Relaxed structures from a DFT study of Sn on Te's site in CdTe (F-43m)

They can include metastable forms and reference structures, such as a clean host or a free molecule. Learned potentials proposed many of the starting structures, and made any amorphous part.

A periodic cell (Cd27SnTe26, charge +1, net moment 1 μB), relaxed in r2SCAN+rVV10:
54
Lattice="9.7754 0 -9.7754 0 9.7754 -9.7754 9.7754 9.7754 0" pbc="T T T"
Sn 11.632 11.191 -18.151
Te 14.727 14.695 -17.875
Te 17.947 17.962 -17.95
Cd 9.802 6.587 -16.302
Cd 13.102 9.938 -16.185
Cd 16.341 13.054 -16.245
Te 11.45 8.181 -14.666
Te 11.499 14.631 -14.65
Te 17.948 14.731 -14.67
Te 8.137 11.309 -14.643
Te 14.772 11.426 -14.562
Te 14.655 17.937 -14.64
Cd 19.525 13.044 -13.067
Cd 6.537 6.556 -13.03
Cd 9.838 9.749 -12.976
Cd 6.507 12.99 -13.005
Cd 13.093 13.008 -12.952
Cd 9.808 16.258 -13.028
Te 17.841 11.419 -11.499
Te 11.369 4.915 -11.448
Te 14.668 8.084 -11.386
Te 8.138 8.166 -11.378
Te 11.422 11.402 -11.369
Te 8.166 14.612 -11.415
Te 14.658 14.729 -11.387
Te 11.369 17.935 -11.397
Te 4.833 11.375 -11.336
Cd 19.479 9.908 -9.852
Cd 13.088 3.464 -9.809
Cd 3.252 6.582 -9.755
Cd 9.807 6.562 -9.774
Cd 13.059 9.758 -9.783
Cd 16.229 13.004 -9.828
Cd 6.594 16.293 -9.782
Cd 6.533 9.789 -9.717
Cd 9.801 13.049 -9.737
Te 8.132 4.861 -8.224
Te 14.643 11.401 -8.152
Te 4.87 8.185 -8.096
Te 11.408 8.157 -8.134
Te 8.16 11.417 -8.118
Te 11.412 14.695 -8.141
Cd 16.247 9.746 -6.562
Cd 6.509 6.502 -6.528
Cd 13.055 6.563 -6.535
Cd 9.771 9.782 -6.497
Cd 13.014 13.048 -6.527
Cd 9.488 3.545 -6.216
Te 4.911 4.837 -4.891
Te 8.177 8.077 -4.905
Te 11.396 11.411 -4.89
Cd 3.291 6.516 -3.302
Cd 6.531 9.656 -3.258
Cd 12.994 9.784 -3.254

A periodic cell (Cd27SnTe26, charge +1, net moment 1 μB), relaxed in r2SCAN+rVV10:
54
Lattice="9.7754 0 -9.7754 0 9.7754 -9.7754 9.7754 9.7754 0" pbc="T T T"
Te 17.972 17.948 -17.971
Te 14.697 14.648 -17.858
Sn 11.286 11.258 -17.815
Cd 13.108 9.921 -16.232
Te 11.469 8.159 -14.677
Te 8.242 11.388 -14.732
Te 17.959 14.711 -14.693
Te 14.729 17.947 -14.662
Te 14.769 11.411 -14.589
Te 11.488 14.688 -14.624
Cd 6.562 12.995 -13.057
Cd 6.567 6.531 -13.026
Cd 9.853 9.784 -13.034
Cd 13.112 13.042 -13.001
Cd 9.773 16.277 -13.018
Te 17.866 11.399 -11.503
Te 11.34 4.872 -11.432
Te 14.669 8.082 -11.394
Te 8.172 8.187 -11.424
Te 4.893 11.336 -11.4
Te 11.46 11.408 -11.409
Te 8.158 14.612 -11.407
Te 14.685 14.72 -11.396
Te 11.39 17.925 -11.419
Cd 9.768 0.123 -9.875
Cd 3.273 6.585 -9.771
Cd 9.786 6.585 -9.775
Cd 13.074 9.775 -9.785
Cd 9.836 13.041 -9.779
Cd 16.289 13.025 -9.836
Cd 6.564 16.28 -9.77
Cd 6.563 9.766 -9.716
Te 8.131 4.908 -8.215
Te 11.444 8.147 -8.151
Te 14.695 11.401 -8.173
Te 11.434 14.684 -8.164
Te 4.891 8.176 -8.106
Te 8.2 11.407 -8.148
Cd 16.327 9.781 -6.564
Cd 13.041 13.028 -6.566
Cd 9.783 3.461 -6.484
Cd 6.5 6.496 -6.513
Cd 0.047 6.566 -6.543
Cd 13.067 6.58 -6.491
Cd 9.796 9.761 -6.52
Cd 6.594 13.007 -6.488
Te 4.904 4.823 -4.893
Te 8.175 8.087 -4.919
Te 11.424 11.394 -4.921
Cd 3.286 6.486 -3.279
Cd 6.536 9.664 -3.266
Cd 13.01 9.749 -3.298
Cd 9.752 13.006 -3.333
Cd 3.469 3.497 -0.205

A periodic cell (Cd27SnTe26, charge +4), relaxed in r2SCAN+rVV10:
54
Lattice="9.7754 0 -9.7754 0 9.7754 -9.7754 9.7754 9.7754 0" pbc="T T T"
Te 14.711 14.589 -17.774
Te 17.992 17.875 -17.8
Cd 13.054 16.312 -16.278
Te 8.256 11.454 -14.754
Te 11.373 14.548 -14.729
Te 14.714 17.895 -14.674
Te 11.376 8.065 -14.569
Te 17.924 14.67 -14.636
Te 14.779 11.429 -14.536
Cd 6.533 6.526 -13.016
Cd 13.165 6.622 -12.971
Cd 9.833 9.811 -12.975
Cd 13.037 12.985 -12.958
Cd 6.599 13.073 -13.049
Cd 9.715 16.178 -13.035
Cd 16.252 9.657 -12.935
Te 5.003 11.282 -11.511
Te 11.512 17.765 -11.522
Te 8.153 8.155 -11.43
Te 11.441 11.372 -11.356
Te 14.676 14.667 -11.418
Te 11.356 4.798 -11.288
Te 18.026 11.486 -11.28
Te 8.169 14.6 -11.334
Te 14.731 8.084 -11.202
Cd 6.417 3.329 -9.678
Cd 9.736 6.652 -9.702
Cd 6.606 9.788 -9.733
Cd 13.033 9.778 -9.702
Cd 9.821 12.992 -9.74
Cd 13.03 16.209 -9.725
Cd 6.607 16.198 -9.618
Cd 10.178 2.887 -9.498
Te 4.848 8.179 -8.2
Te 11.427 8.127 -8.091
Te 8.214 11.352 -8.126
Te 14.673 11.395 -8.111
Te 11.444 14.588 -8.128
Te 8.018 5.041 -7.981
Sn 9.856 3.209 -6.73
Cd 3.278 3.24 -6.486
Cd 9.784 9.743 -6.487
Cd 16.287 9.784 -6.533
Cd 6.659 12.954 -6.485
Cd 9.865 16.175 -6.497
Cd 6.32 6.696 -6.312
Cd 3.648 9.418 -6.057
Te 11.432 11.353 -4.909
Te 4.841 4.851 -4.797
Te 8.17 8.152 -4.799
Cd 9.83 13.028 -3.412
Cd 13.045 9.752 -3.336
Cd 3.83 3.551 -0.366
Cd 9.472 9.205 -0.407

A periodic cell (Cd64SnTe63, charge -2), relaxed in r2SCAN+rVV10:
128
Lattice="-13.0339 0 13.0339 0 13.0339 13.0339 -13.0339 13.0339 0" pbc="T T T"
Cd -6.501 3.248 3.257
Cd -9.782 6.535 3.252
Cd -13.053 9.805 3.273
Cd -16.257 13.01 3.27
Te -4.892 4.895 4.894
Te -8.143 8.153 4.886
Te -11.386 11.376 4.899
Te -14.695 14.68 4.907
Cd -9.783 3.249 6.538
Cd -6.521 6.526 6.514
Cd -9.792 9.769 6.52
Cd -13.04 13.025 6.461
Cd -16.302 16.285 6.523
Te -8.144 4.897 8.142
Te -11.415 8.141 8.142
Te -4.888 8.157 8.146
Te -14.661 11.398 8.136
Te -8.144 11.405 8.135
Te -17.923 14.65 8.141
Te -11.409 14.66 8.118
Te -14.671 17.928 8.145
Cd -13.04 3.252 9.84
Cd -6.505 3.256 9.758
Cd -9.789 6.524 9.77
Cd -3.252 6.526 9.777
Cd -13.048 9.764 9.771
Cd -6.52 9.795 9.775
Cd -22.806 13.015 9.817
Cd -16.294 13.018 9.764
Cd -9.785 13.038 9.751
Cd -13.031 16.284 9.752
Te -11.37 4.899 11.386
Te -14.657 8.126 11.406
Te -8.141 8.151 11.394
Te -17.921 11.391 11.394
Te -11.406 11.399 11.395
Te -4.88 11.407 11.401
Te -21.149 14.678 11.365
Te -14.668 14.661 11.396
Te -8.148 14.653 11.403
Te -17.92 17.93 11.395
Te -11.413 17.919 11.402
Te -14.661 21.19 11.401
Cd -16.232 3.253 13.039
Cd -13.036 6.452 13.033
Cd -6.507 6.532 13.039
Cd -22.797 9.812 13.017
Cd -16.291 9.762 13.018
Cd -9.785 9.756 13.034
Cd -19.591 13.017 13.011
Cd -13.042 13.025 13.025
Cd -6.499 13.037 13.042
Cd -16.313 16.284 13.032
Cd -9.774 16.293 13.029
Cd -13.028 19.57 13.04
Cd -16.296 22.808 13.046
Cd -22.884 16.176 13.092
Cd -25.949 13.132 13.191
Te -21.167 17.937 14.608
Te -14.679 24.415 14.646
Te -14.685 4.906 14.703
Te -17.923 8.146 14.653
Te -11.411 8.124 14.658
Te -21.157 11.379 14.676
Te -14.672 11.4 14.662
Te -8.149 11.398 14.658
Sn -24.415 14.702 14.695
Te -17.948 14.658 14.652
Te -11.408 14.657 14.66
Te -4.866 14.658 14.669
Te -14.665 17.918 14.654
Te -8.146 17.917 14.669
Te -17.918 21.179 14.671
Te -11.405 21.202 14.662
Cd -22.909 13.09 16.181
Cd -26 16.201 16.222
Cd -16.302 6.531 16.287
Cd -19.541 9.776 16.279
Cd -13.034 9.758 16.284
Cd -16.317 13.04 16.28
Cd -9.775 13.026 16.295
Cd -19.628 16.284 16.276
Cd -13.04 16.293 16.294
Cd -22.824 19.476 16.276
Cd -16.307 19.534 16.299
Cd -19.564 22.789 16.299
Te -14.671 8.154 17.931
Te -17.926 11.408 17.929
Te -11.413 11.4 17.923
Te -21.174 14.619 17.926
Te -14.667 14.654 17.919
Te -8.148 14.659 17.926
Te -24.483 17.945 17.948
Te -17.94 17.892 17.905
Te -11.4 17.917 17.921
Te -21.201 21.153 17.905
Te -14.667 21.157 17.921
Te -17.931 24.421 17.92
Cd -22.813 16.287 19.48
Cd -16.3 16.296 19.547
Cd -19.563 19.53 19.536
Cd -22.806 22.792 19.542
Cd -16.296 22.795 19.55
Cd -16.288 9.796 19.555
Cd -13.03 13.04 19.57
Cd -19.547 13.064 19.555
Cd -13.044 19.537 19.559
Cd -26.059 19.572 19.568
Cd -19.553 26.05 19.554
Te -14.663 11.408 21.192
Te -17.916 14.669 21.188
Te -11.405 14.66 21.205
Te -21.191 17.899 21.169
Te -14.659 17.897 21.186
Te -24.433 21.187 21.194
Te -17.927 21.156 21.173
Te -21.189 24.425 21.177
Cd -16.282 13.065 22.821
Cd -19.551 16.297 22.808
Cd -22.802 19.539 22.798
Cd -16.293 19.532 22.81
Cd -26.043 22.825 22.821
Cd -19.555 22.793 22.801
Te -17.914 17.9 24.449
Te -21.181 21.164 24.438
Te -24.464 24.436 24.446
Te -14.659 14.621 24.451
Cd -19.544 19.541 26.061

A periodic cell (Cd64SnTe63, net moment 2 μB), relaxed in r2SCAN+rVV10:
128
Lattice="-13.0339 0 13.0339 0 13.0339 13.0339 -13.0339 13.0339 0" pbc="T T T"
Cd -6.533 6.535 0.003
Cd -3.255 6.5 3.249
Cd -13.023 9.833 3.237
Cd -6.532 9.78 3.251
Cd -13.04 16.295 3.315
Te -4.885 4.875 4.884
Te -8.146 8.137 4.888
Te -11.363 11.43 4.868
Te -14.661 14.622 4.89
Cd -13.034 6.537 6.495
Cd -6.52 6.507 6.513
Cd -16.287 9.783 6.511
Cd -9.78 9.777 6.508
Cd -3.257 9.75 6.504
Cd -13.002 13.007 6.522
Cd -16.288 16.282 6.513
Cd -13.029 19.542 6.52
Cd -6.476 12.995 6.558
Te -8.149 4.875 8.147
Te -11.403 8.143 8.145
Te -4.89 8.133 8.144
Te -17.921 14.654 8.145
Te -11.397 14.666 8.149
Te -14.661 17.91 8.144
Te -14.658 11.403 8.152
Te -8.15 11.388 8.157
Cd -3.302 12.991 9.729
Cd -16.295 6.526 9.773
Cd -9.783 6.506 9.771
Cd -19.557 9.782 9.781
Cd -13.032 9.77 9.779
Cd -6.526 9.752 9.779
Cd -0.004 9.769 9.772
Cd -16.29 13.031 9.781
Cd -9.77 13.037 9.777
Cd -19.555 16.282 9.777
Cd -13.028 16.29 9.781
Cd -16.294 19.541 9.775
Cd -9.777 19.574 9.8
Te -11.423 4.872 11.4
Te -14.66 8.141 11.411
Te -8.155 8.125 11.411
Te -17.921 11.403 11.414
Te -11.401 11.403 11.402
Te -4.901 11.386 11.403
Te -21.18 14.619 11.398
Te -14.66 14.66 11.409
Te -8.142 14.666 11.407
Te -17.926 17.91 11.406
Te -11.406 17.926 11.41
Te -14.668 21.171 11.4
Cd -13.059 0.165 12.97
Cd -9.739 3.268 12.991
Cd -13.032 6.512 13.04
Cd -22.827 9.831 13.049
Cd -16.291 9.771 13.038
Cd -9.772 9.776 13.03
Cd -13.033 13.028 13.036
Cd -6.512 13.035 13.031
Cd -16.292 16.287 13.039
Cd -9.776 16.293 13.034
Cd -19.55 19.541 13.039
Cd -13.03 19.562 13.039
Cd -16.284 22.812 13.034
Cd -19.556 13.004 13.066
Sn -24.441 14.606 14.648
Te -14.636 24.472 14.604
Te -14.649 4.857 14.658
Te -17.921 8.143 14.67
Te -11.405 8.148 14.659
Te -21.216 11.442 14.715
Te -14.666 11.403 14.667
Te -8.145 11.405 14.657
Te -17.928 14.664 14.668
Te -11.407 14.66 14.661
Te -4.884 14.665 14.656
Te -21.182 17.906 14.677
Te -14.663 17.926 14.658
Te -8.151 17.925 14.664
Te -17.922 21.18 14.657
Te -11.407 21.197 14.662
Cd -9.776 6.525 16.286
Cd -13.037 9.774 16.293
Cd -6.515 9.777 16.288
Cd -16.297 13.036 16.294
Cd -9.778 13.03 16.289
Cd -3.25 13.008 16.254
Cd -22.781 13.216 16.35
Cd -19.529 16.301 16.315
Cd -13.036 16.294 16.288
Cd -6.52 16.289 16.285
Cd -16.274 19.572 16.288
Cd -9.784 19.56 16.285
Te -14.656 8.124 17.912
Te -17.914 11.388 17.916
Te -11.409 11.403 17.92
Te -14.667 14.666 17.919
Te -8.15 14.661 17.917
Te -24.409 17.916 17.932
Te -17.905 17.95 17.923
Te -11.407 17.924 17.915
Te -21.179 21.181 17.916
Te -14.645 21.218 17.899
Te -17.918 24.442 17.912
Te -21.09 14.695 18.015
Cd -9.778 9.774 19.546
Cd -13.04 13.035 19.547
Cd -6.52 13.031 19.544
Cd -16.289 16.303 19.546
Cd -9.784 16.289 19.545
Cd -22.779 16.304 19.585
Cd -19.546 19.563 19.555
Te -14.665 11.385 21.161
Te -17.922 14.684 21.179
Te -11.413 14.663 21.176
Te -14.664 17.948 21.162
Te -21.171 17.954 21.208
Te -24.438 21.176 21.177
Te -17.92 21.196 21.181
Te -21.184 24.438 21.174
Cd -9.811 13.004 22.803
Cd -19.549 16.303 22.819
Cd -13.059 16.296 22.786
Te -14.753 14.684 24.345
Te -17.931 17.947 24.443
Te -24.486 24.452 24.444
Te -21.197 21.217 24.462
Cd -16.303 16.295 26.048

A periodic cell (Cd64SnTe63, charge +2), relaxed in r2SCAN+rVV10:
128
Lattice="-13.0339 0 13.0339 0 13.0339 13.0339 -13.0339 13.0339 0" pbc="T T T"
Cd -3.473 3.569 0.126
Cd -9.791 9.863 0.096
Cd -3.211 0.064 3.235
Sn -11.953 15.173 3.238
Cd -9.76 6.535 3.279
Cd -3.51 6.747 3.292
Cd -12.946 9.738 3.309
Cd -6.667 9.941 3.282
Cd -9.872 13.17 3.682
Te -14.419 14.695 4.724
Te -4.908 4.904 4.894
Te -8.128 8.15 4.912
Te -11.405 11.288 5.074
Cd -3.127 3.336 6.398
Cd -0.076 6.41 6.385
Cd -9.762 3.307 6.495
Cd -13.024 6.541 6.516
Cd -16.295 9.813 6.501
Cd -6.532 6.511 6.571
Cd -3.256 9.79 6.551
Cd -13.086 12.989 6.584
Cd -9.696 9.684 6.663
Cd -6.42 13.003 6.654
Te -17.805 14.673 7.998
Te -11.376 14.66 8.103
Te -8.171 4.882 8.206
Te -11.422 8.106 8.238
Te -4.88 8.146 8.171
Te -14.716 11.408 8.203
Te -8.108 11.396 8.235
Te -14.614 17.891 8.161
Cd -16.327 6.589 9.746
Cd -19.432 16.263 9.659
Cd -6.496 9.741 9.846
Cd -19.566 9.815 9.772
Cd -13.02 9.824 9.805
Cd -3.325 12.988 9.798
Cd -16.333 13.08 9.811
Cd -9.784 13.058 9.787
Cd -12.971 16.244 9.784
Cd -6.593 16.31 9.78
Cd -16.27 19.546 9.77
Cd -9.824 19.619 9.795
Cd -9.796 6.5 9.861
Te -21.108 14.615 11.305
Te -14.724 8.221 11.385
Te -11.398 11.433 11.431
Te -17.994 11.472 11.423
Te -14.649 14.668 11.405
Te -8.162 14.677 11.429
Te -17.907 17.906 11.383
Te -11.397 17.93 11.403
Te -14.624 21.185 11.381
Te -8.147 8.112 11.473
Te -4.875 11.394 11.49
Te -11.566 4.88 11.556
Cd -9.382 3.573 12.665
Cd -0.297 12.752 12.664
Cd -9.77 9.804 13.048
Cd -16.33 9.852 13.028
Cd -16.259 16.314 13.02
Cd -13.03 19.543 13.03
Cd -6.62 19.634 13.013
Cd -19.595 13.04 13.138
Cd -13.046 13.046 13.062
Cd -6.537 13.062 13.058
Cd -9.781 16.323 13.057
Cd -19.488 19.538 13.056
Cd -16.231 22.782 13.058
Cd -13.258 6.662 13.173
Cd -13.039 2.934 13.79
Te -18.094 8.322 14.624
Te -11.41 8.161 14.665
Te -14.673 11.416 14.678
Te -8.146 11.421 14.682
Te -17.881 14.667 14.653
Te -11.405 14.678 14.666
Te -4.885 14.695 14.667
Te -21.121 17.888 14.726
Te -14.653 17.931 14.668
Te -8.144 17.947 14.67
Te -17.878 21.175 14.677
Te -11.391 21.172 14.66
Te -14.592 24.437 14.713
Te -14.794 5.017 14.835
Te -21.407 11.646 14.798
Cd -9.824 6.48 16.264
Cd -13.027 9.8 16.293
Cd -6.505 9.777 16.271
Cd -16.293 13.037 16.32
Cd -9.785 13.057 16.296
Cd -19.45 16.241 16.344
Cd -13.021 16.304 16.292
Cd -6.534 16.303 16.296
Cd -16.255 19.547 16.317
Te -24.51 17.689 17.701
Te -14.689 8.171 17.902
Te -17.923 11.414 17.948
Te -11.412 11.428 17.922
Te -14.673 14.695 17.919
Te -8.155 14.683 17.923
Te -11.409 17.949 17.921
Te -21.196 21.149 17.862
Te -14.657 21.204 17.937
Te -17.88 24.471 17.862
Te -17.907 17.956 17.951
Te -21.038 14.721 18.096
Cd -9.763 9.772 19.49
Cd -13.064 13.048 19.521
Cd -6.495 13.041 19.495
Cd -19.567 19.581 19.549
Cd -16.269 16.328 19.559
Cd -22.795 16.382 19.565
Te -24.451 21.097 21.021
Te -11.423 14.697 21.131
Te -21.168 24.443 21.113
Te -14.656 11.442 21.214
Te -21.208 17.998 21.204
Te -14.672 17.978 21.195
Te -17.953 21.24 21.151
Te -17.875 14.731 21.26
Cd -13 9.693 22.695
Cd -9.777 13.06 22.687
Cd -13.031 16.309 22.733
Te -24.399 24.423 24.339
Te -18.031 18.043 24.377
Te -21.262 21.297 24.44
Te -14.735 14.861 24.528

A periodic cell (Cd64SnTe63, charge +4), relaxed in r2SCAN+rVV10:
128
Lattice="-13.0339 0 13.0339 0 13.0339 13.0339 -13.0339 13.0339 0" pbc="T T T"
Cd -3.347 6.507 3.207
Cd -6.53 9.709 3.217
Cd -0.538 3.706 3.678
Cd -9.331 12.523 3.696
Te -4.912 4.869 4.859
Te -8.161 8.137 4.869
Te -11.485 11.387 4.915
Te -14.699 14.591 4.918
Cd -3.338 3.235 6.507
Cd -6.534 6.5 6.495
Cd -9.811 9.71 6.502
Cd -3.284 9.747 6.49
Cd -16.288 9.787 6.509
Cd -13.031 13.049 6.605
Cd -0.202 6.703 6.686
Cd -6.343 12.847 6.68
Cd -9.777 16.316 6.786
Te -8.17 4.873 8.118
Te -4.906 8.122 8.119
Te -11.461 8.15 8.125
Te -14.676 11.407 8.15
Te -8.205 11.382 8.126
Te -17.937 14.624 8.133
Te -14.688 17.865 8.128
Te -11.422 14.645 8.223
Cd -6.532 3.232 9.698
Cd -9.82 6.516 9.681
Cd -0.013 9.731 9.72
Cd -6.53 9.752 9.741
Cd -3.315 13.012 9.706
Cd -3.275 6.508 9.752
Cd -19.559 9.787 9.778
Cd -13.041 9.794 9.773
Cd -16.292 13.038 9.775
Cd -9.752 13.017 9.829
Cd -13.05 16.316 9.827
Cd -6.529 16.294 9.822
Cd -9.782 19.55 9.829
Te -11.499 4.93 11.357
Te -8.213 8.134 11.361
Te -14.686 8.173 11.379
Te -17.918 11.406 11.39
Te -11.419 11.405 11.4
Te -4.903 11.38 11.371
Te -21.156 14.592 11.373
Te -14.666 14.652 11.397
Te -8.148 14.666 11.415
Te -17.932 17.863 11.37
Te -11.404 17.921 11.415
Te -14.679 21.17 11.379
Cd -9.344 3.719 12.498
Cd -0.421 12.624 12.606
Cd -6.333 6.71 12.821
Cd -13.05 6.619 13.015
Cd -3.297 9.739 13.012
Cd -16.295 9.793 13.025
Cd -9.758 9.825 13.008
Cd -13.031 13.042 13.031
Cd -6.527 13.002 12.997
Cd -19.462 13.051 13.034
Cd -3.349 16.245 13.017
Cd -16.236 16.318 13.013
Cd -9.788 16.282 13.044
Cd -13.059 19.544 13.003
Cd -6.547 19.529 13.015
Cd -9.823 22.735 13.035
Te -14.708 4.923 14.558
Te -17.939 8.146 14.604
Te -11.435 8.22 14.626
Te -21.151 11.383 14.574
Te -14.664 11.406 14.642
Te -17.84 14.646 14.639
Te -4.945 14.654 14.647
Te -8.156 17.914 14.645
Te -8.151 11.412 14.652
Te -11.412 14.657 14.651
Te -14.648 17.922 14.66
Te -11.407 21.125 14.655
Te -17.932 21.176 14.704
Te -14.711 24.397 14.698
Te -21.175 17.938 14.766
Sn -23.104 15.998 15.974
Cd -3.341 13.044 16.249
Cd -13.021 22.736 16.244
Cd -9.772 6.8 16.291
Cd -13.054 9.827 16.302
Cd -6.518 9.838 16.281
Cd -16.232 13.019 16.31
Cd -9.795 13.034 16.267
Cd -19.267 16.319 16.29
Cd -13.02 16.282 16.276
Cd -6.566 16.285 16.283
Cd -9.769 19.51 16.293
Cd -16.229 19.561 16.278
Te -14.698 8.127 17.843
Te -17.934 11.379 17.852
Te -11.41 11.411 17.911
Te -8.162 14.641 17.897
Te -14.649 14.667 17.916
Te -21.175 14.795 17.917
Te -24.331 17.924 17.906
Te -11.418 17.916 17.906
Te -14.661 21.201 17.922
Te -17.916 24.444 17.924
Te -17.865 17.995 17.969
Te -21.129 21.24 17.965
Cd -9.779 9.836 19.543
Cd -13.064 13.003 19.534
Cd -6.545 13.029 19.521
Cd -16.237 16.298 19.537
Cd -9.775 16.289 19.493
Cd -13.047 19.532 19.514
Cd -19.511 19.606 19.583
Te -11.413 14.657 21.114
Te -14.689 11.375 21.153
Te -17.94 14.722 21.154
Te -14.666 17.938 21.179
Te -21.126 17.988 21.222
Te -24.387 21.166 21.157
Te -17.901 21.22 21.199
Te -21.175 24.445 21.184
Cd -9.818 13.047 22.722
Cd -13.034 16.252 22.711
Cd -16.297 19.556 22.801
Te -14.723 14.699 24.365
Te -17.919 17.935 24.428
Te -21.178 21.195 24.435
Te -24.401 24.393 24.379

A periodic cell (Cd64SnTe63, charge -1, net moment 1 μB), relaxed in r2SCAN+rVV10:
128
Lattice="-13.0339 0 13.0339 0 13.0339 13.0339 -13.0339 13.0339 0" pbc="T T T"
Cd -9.882 13.032 3.248
Cd -16.204 13.057 3.244
Cd -6.498 3.254 3.251
Cd -3.256 6.516 3.262
Cd -6.508 9.753 3.267
Te -14.558 14.737 4.799
Te -4.874 4.876 4.894
Te -8.137 8.119 4.9
Te -11.405 11.332 4.94
Cd -9.783 3.252 6.53
Cd -6.512 6.491 6.53
Cd -9.768 9.736 6.545
Cd -16.286 9.787 6.51
Cd -3.257 9.773 6.522
Cd -19.531 13.044 6.514
Cd -13.034 13.046 6.46
Cd -6.511 13.029 6.527
Cd -16.247 16.254 6.479
Cd -13.035 19.568 6.54
Te -14.663 11.436 8.13
Te -17.919 14.687 8.149
Te -11.404 14.661 8.126
Te -14.663 17.909 8.142
Te -8.147 4.872 8.164
Te -11.424 8.133 8.158
Te -4.887 8.137 8.151
Te -8.146 11.394 8.155
Cd -16.297 6.522 9.773
Cd -9.782 6.516 9.777
Cd -19.55 9.784 9.776
Cd -13.044 9.799 9.76
Cd -6.521 9.769 9.782
Cd -22.8 13.047 9.825
Cd -16.303 13.039 9.774
Cd -9.778 13.042 9.762
Cd -3.27 13.028 9.767
Cd -19.592 16.251 9.822
Cd -13.023 16.284 9.766
Cd -16.294 19.532 9.777
Cd -13.033 22.784 9.762
Te -11.467 4.938 11.372
Te -8.154 8.143 11.412
Te -14.69 8.189 11.391
Te -17.953 11.437 11.415
Te -11.404 11.412 11.4
Te -4.891 11.394 11.408
Te -14.668 14.67 11.405
Te -8.141 14.658 11.404
Te -17.935 17.91 11.406
Te -11.401 17.917 11.403
Te -14.667 21.163 11.402
Te -21.274 14.724 11.502
Cd -16.241 3.245 13.025
Cd -19.538 6.508 13.03
Cd -13.072 6.554 13.025
Cd -22.784 9.792 13.035
Cd -16.319 9.803 13.034
Cd -9.779 9.783 13.037
Cd -13.04 13.036 13.031
Cd -6.496 13.045 13.039
Cd -25.947 13.07 13.032
Cd -16.309 16.284 13.044
Cd -9.769 16.29 13.034
Cd -19.554 19.548 13.041
Cd -13.025 19.554 13.04
Cd -16.29 22.801 13.042
Cd -19.624 13.04 13.051
Cd -9.977 3.351 13.152
Te -14.645 24.435 14.616
Te -14.66 4.909 14.662
Te -17.914 8.14 14.662
Te -11.406 8.153 14.664
Te -21.175 11.378 14.709
Te -14.67 11.412 14.667
Te -8.14 11.414 14.661
Sn -24.437 14.564 14.683
Te -17.949 14.661 14.665
Te -11.404 14.659 14.663
Te -4.859 14.665 14.664
Te -21.189 17.939 14.676
Te -14.666 17.916 14.661
Te -8.139 17.918 14.666
Te -17.925 21.175 14.669
Te -11.398 21.19 14.66
Cd -12.814 3.369 16.176
Cd -13.033 9.782 16.294
Cd -6.484 9.811 16.294
Cd -16.313 13.041 16.291
Cd -9.769 13.038 16.297
Cd -19.605 16.267 16.307
Cd -13.038 16.289 16.295
Cd -16.302 19.539 16.299
Cd -22.779 19.593 16.309
Cd -9.781 19.554 16.288
Cd -13.049 22.827 16.283
Te -14.66 8.148 17.925
Te -17.917 11.395 17.927
Te -11.405 11.413 17.926
Te -21.181 14.608 17.933
Te -14.668 14.657 17.924
Te -8.141 14.671 17.923
Te -17.943 17.908 17.912
Te -11.405 17.916 17.924
Te -21.15 21.227 17.933
Te -14.67 21.176 17.916
Te -17.879 24.481 17.908
Te -24.385 17.993 17.975
Cd -22.777 16.274 19.529
Cd -16.305 16.294 19.546
Cd -13.045 19.548 19.548
Cd -9.762 9.802 19.566
Cd -13.031 13.042 19.567
Cd -19.549 19.554 19.55
Te -14.661 11.396 21.178
Te -17.923 14.66 21.181
Te -11.404 14.662 21.202
Te -21.169 17.917 21.18
Te -14.675 17.92 21.176
Te -24.414 21.179 21.178
Te -17.919 21.192 21.175
Te -21.17 24.472 21.193
Cd -19.54 16.296 22.815
Cd -13.073 16.273 22.825
Cd -22.795 19.546 22.81
Te -14.674 14.618 24.426
Te -17.901 17.912 24.446
Te -21.165 21.174 24.439
Te -24.428 24.381 24.397
